Crystal record: Ga8Al2AsP3Sb6 (P1)

This crystal was modelled from Ga4AlAs2Sb3 (Cm; itself made from GaSb by substitution) by replacing 75% of the As by P in an ordered pattern.

Method
We optimised the atoms and lattice with plane-wave PBE. For comparison we relaxed it with the machine-learned potential PET-MAD-S 1.6+D3(BJ).

Computing times, on virtual CPUs of a shared Intel Xeon (Granite Rapids) server
Method | k-points | One run
PBE | 3×3×3 | 4.8 min on 2 CPUs
PET-MAD-S 1.6+D3(BJ) | n/a | under 1 s on 1 CPU
One run is the wall time to compute the 20-atom cell from scratch, at fixed geometry with those k-points, plus any analysis of its bands, orbitals and charges, which differs between methods.

The formation energy's elemental references include orthorhombic P.

Properties
Property | PBE | PET-MAD-S 1.6+D3(BJ)
Band gap (eV) | 0.27 | n/a
Formation energy (eV/atom) | −0.236 | −0.303
Volume per atom (Å³) | 26.28 | 25.05
Bulk modulus (GPa) | n/a | 61

The PBE gap is so narrow that the bands may be crossed or inverted.

Stability
At 0 K, PET-MAD-S 1.6+D3(BJ) finds no imaginary vibration in a supercell of 80 atoms.

Structure
The crystal is triclinic (P1). Its primitive cell in extended XYZ format, in Å:
20
Lattice="-6.956 2.1064 0.0087 -0.001 8.4224 0.0004 -1.8856 -2.1058 -8.9706" pbc="T T T"
Al -3.297 6.313 -2.014
Al -3.28 2.111 -2.004
Ga -1.974 6.313 -8.96
Ga -0.076 4.215 -0.01
Ga -6.157 8.474 -3.721
Ga -6.171 4.159 -3.715
Ga -2.362 0.004 -5.155
Ga -2.442 4.207 -5.171
Ga -5.781 2.097 -7.002
Ga -5.757 6.325 -7.067
P -3.787 8.434 -3.172
P -3.809 4.202 -3.172
P -6.887 2.106 -4.868
As -6.898 6.317 -4.866
Sb -0.675 6.326 -1.487
Sb -0.669 2.098 -1.475
Sb -3.136 6.329 -6.579
Sb -3.14 2.093 -6.593
Sb -6.326 0.012 -8.545
Sb -6.313 4.199 -8.537